Computed properties of RhCuAg4 (Pmmm)

RhCuAg4 was modelled from PtPdAg4 (Pmmm) by replacing Pt by Rh, then replacing Pd by Cu.

How was it computed?
The DFT code relaxed the cell in PBEsol, with the DFT code's soft PAW datasets, plane waves to 420 eV, Gaussian smearing of 0.1 eV. A copy was also relaxed with the hybrid HSE06, the machine-learned potential SevenNet-0 and r2SCAN.

Computing times, on virtual CPUs of a shared AMD EPYC server
Method | k-points | One run
PBEsol | 13×9×5 | 73 s on 1 CPU
r2SCAN | 13×9×5 | 68 s on 1 CPU
HSE06 | 11×7×4 | 67 s on 8 CPUs
SevenNet-0 | n/a | under 1 s on 1 CPU
PBEsol+DMFT (w2dynamics) | 12×10×4 | not given
One run is the wall time to compute the 6-atom cell from scratch, at fixed geometry with those k-points, plus any analysis of its bands, orbitals and charges, which differs between methods. DMFT's k-points and times are for primitive cells, which can have fewer atoms, and one run covers its bands and all the iterations of its loop.

HSE06 tends to make a metal's bands too wide and its moments too large, so a GGA is often nearer to measurement. The density of states is a broadened average over interpolated bands, and can be 20% or more from the value at the Fermi level itself. Bulk RhCuAg4 was computed with parallel spins. At its relaxed geometry under PBEsol, one antiparallel start ends within 15 meV per magnetic atom, so the true order is left open.

What does the calculation predict?
Property | PBEsol | HSE06 | SevenNet-0 | r2SCAN
Formation energy (eV/atom) | 0.173 | 0.135 | 0.183 | 0.168
Spin moment per atom (μB) | 0.07 | 0.16 | n/a | 0.12
Volume per atom (Å³) | 15.26 | 16.17 | 16.42 | 15.75
Bulk modulus (GPa) | 145 | 107 | 97 | 128
Density of states at E_F (states/eV per atom) | 0.60 | 0.28 | n/a | 0.45
Shear modulus (GPa) | 42 | 32 | 14 | 37

It has no band gap in PBEsol, and the states at the Fermi level are mainly Rh d. It has none in HSE06 either. Dynamical mean-field theory (PBEsol+DMFT in w2dynamics; U = 4.5 eV and J = 0.67 eV on Rh d) describes the paramagnet at 600 K. Such results depend on U and J. The paramagnet is a Fermi liquid. It has a mass enhancement of 1.3 and no large unscreened d moment.

What is known of its stability?
At 0 K, PBEsol finds no imaginary vibration at the zone centre, though SevenNet-0 finds it unstable, with imaginary vibration in a supercell of 48 atoms (down to 53i cm⁻¹). In PBEsol it is unstable against its elements.

Where are the atoms?
The crystal is orthorhombic (Pmmm). Its primitive cell in POSCAR format:
RhCuAg4
1.0
2.7607 0 0
0 3.9215 0
0 0 8.4564
Cu Ag Rh
1 4 1
Direct
0 0 0
0 0 0.3327
0 0 0.6673
0.5 0.5 0.1597
0.5 0.5 0.8403
0.5 0.5 0.5